Relaxed structures: Ti2Ni2Ga

In Ti2Ni2Ga, every Ti atom was replaced by Zr or Ta. Each began in the structure of Ti2Ni2Ga, and the atoms and the lattice relaxed within its symmetry.

Ti2Ni2Ga (Cmmm), relaxed in PBEsol:
{"group": "Cmmm", "cell": {"a": 3.849, "b": 12.351, "c": 2.85}, "sites": [["Ga", "2c", 0, 0.5, 0.5], ["Ni", "4j", 0, 0.3062, 0.5], ["Ti", "4i", 0, 0.1293, 0]]}

Zr2Ni2Ga (Cmmm), relaxed in PBEsol:
{"group": "Cmmm", "cell": {"a": 3.897, "b": 12.704, "c": 3.213}, "sites": [["Ga", "2c", 0, 0.5, 0.5], ["Ni", "4j", 0, 0.3074, 0.5], ["Zr", "4i", 0, 0.1334, 0]]}

Ta2Ni2Ga (Cmmm), relaxed in PBEsol:
{"group": "Cmmm", "cell": {"a": 4.072, "b": 12.373, "c": 2.76}, "sites": [["Ga", "2c", 0, 0.5, 0.5], ["Ni", "4j", 0, 0.3035, 0.5], ["Ta", "4i", 0, 0.122, 0]]}

Zr2Ni2Ga (Cmmm), held on the lattice of Ti2Ni2Ga, relaxed in r2SCAN:
{"group": "Cmmm", "cell": {"a": 3.838, "b": 12.398, "c": 2.911}, "sites": [["Ga", "2c", 0, 0.5, 0.5], ["Ni", "4j", 0, 0.3061, 0.5], ["Zr", "4i", 0, 0.1261, 0]]}

Zr2Ni2Ga (Cmmm), held on the lattice of Ti2Ni2Ga, relaxed in PBEsol:
{"group": "Cmmm", "cell": {"a": 3.849, "b": 12.352, "c": 2.849}, "sites": [["Ga", "2c", 0, 0.5, 0.5], ["Ni", "4j", 0, 0.3054, 0.5], ["Zr", "4i", 0, 0.1245, 0]]}
